Crystal record: CaSi2Al2 (P4/nmm)

This crystal was modelled from CaGa2Al2 (P4/nmm) by replacing Ga by Si.

Structure relaxed by r2SCAN in our DFT code. Relaxed separately: the machine-learned potential PET-OMat-S.

Computing times, on virtual CPUs of a shared AMD EPYC server
Method | k-points | One run
r2SCAN (our DFT code) | 8×8×3 | 28 s on 1 CPU
r2SCAN (VASP) | 8×8×3 | not given
r2SCAN+SOC (our DFT code) | 8×8×3 | 68 s on 1 CPU
HSE06 (our DFT code) | 8×8×3 | 2.4 min on 4 CPUs
PET-OMat-S | n/a | under 1 s on 1 CPU
One run is the wall time to compute the 10-atom cell from scratch, at fixed geometry with those k-points, plus any analysis of its bands, orbitals and charges, which differs between methods.

The density of states is a broadened average over interpolated bands, and can be 20% or more from the value at the Fermi level itself.

The crystal is tetragonal, P4/nmm (No. 129, origin choice 1), with a = 4.521 Å, c = 9.730 Å. Its sites are Al 2b (0, 0, 1/2), 2c (0, 1/2, 0.117); Ca 2c (1/2, 0, 0.235); Si 2a (0, 0, 0), 2c (0, 1/2, 0.373).

At 0 K, PBEsol in our DFT code finds it unstable, with imaginary vibration at the zone centre (down to 46i cm⁻¹), though the hybrid HSE06 in our DFT code finds no imaginary vibration at the zone centre.

Property | r2SCAN | PET-OMat-S
Formation energy (eV/atom) | −0.182 | −0.174
Volume per atom (Å³) | 19.89 | 20.01
Bulk modulus (GPa) | n/a | 66
Density of states at E_F (states/eV per atom) | 0.34 | n/a

It has no band gap in r2SCAN. It has none in HSE06 either.

A sample of this composition has been made, with a cell that fits P-3m1 (Su et al., 2020).